Relaxed structures: Rb

In pure Rb, every Rb atom was replaced by Na, K or Cs. Each began in the structure of Rb, and the atoms and the lattice relaxed within its symmetry.

Cs (Im-3m), unstable to distortion according to a learned potential, relaxed in PBE (GPAW):
{"group": "Im-3m", "cell": {"a": 6.162}, "sites": [["Cs", "2a", 0, 0, 0]]}
